Relaxed structures: PtCu

Hydrostatic pressure was applied to PtCu. The atoms and the lattice relaxed at each pressure.

PtCu (R-3m), relaxed in rVV10 (Quantum ESPRESSO):
{"group": "R-3m", "cell": {"a": 2.758, "c": 13.024}, "sites": [["Cu", "3a", 0, 0, 0], ["Pt", "3b", 0, 0, 0.5]]}

PtCu (R-3m), at 3 GPa, relaxed in PBEsol (VASP):
{"group": "R-3m", "cell": {"a": 2.685, "c": 12.711}, "sites": [["Cu", "3a", 0, 0, 0], ["Pt", "3b", 0, 0, 0.5]]}

PtCu (R-3m), at 6 GPa, relaxed in PBEsol (VASP):
{"group": "R-3m", "cell": {"a": 2.675, "c": 12.653}, "sites": [["Cu", "3a", 0, 0, 0], ["Pt", "3b", 0, 0, 0.5]]}

PtCu (R-3m), at 9 GPa, relaxed in PBEsol (VASP):
{"group": "R-3m", "cell": {"a": 2.666, "c": 12.599}, "sites": [["Cu", "3a", 0, 0, 0], ["Pt", "3b", 0, 0, 0.5]]}

PtCu (R-3m), at 12 GPa, relaxed in PBEsol (VASP):
{"group": "R-3m", "cell": {"a": 2.657, "c": 12.547}, "sites": [["Cu", "3a", 0, 0, 0], ["Pt", "3b", 0, 0, 0.5]]}

PtCu (R-3m), at 12 GPa, relaxed in rVV10 (Quantum ESPRESSO):
{"group": "R-3m", "cell": {"a": 2.711, "c": 12.761}, "sites": [["Cu", "3a", 0, 0, 0], ["Pt", "3b", 0, 0, 0.5]]}
